Relaxed structures: BaCuSnO4

In BaCuSnO4, every O atom was replaced by S or Se. Each began in the structure of BaCuSnO4, and the atoms and the lattice relaxed within its symmetry.

BaCuSnO4 (I4mm), unstable to distortion according to a learned potential, relaxed in PBEsol (GPAW):
{"group": "I4mm", "cell": {"a": 3.82, "c": 12.966}, "sites": [["Ba", "2a", 0, 0, 0.6455], ["Cu", "2a", 0, 0, 0.9833], ["O", "4b", 0, 0.5, 0.2795], ["O", "4b", 0, 0.5, 0.4795], ["Sn", "2a", 0, 0, 0.3532]]}
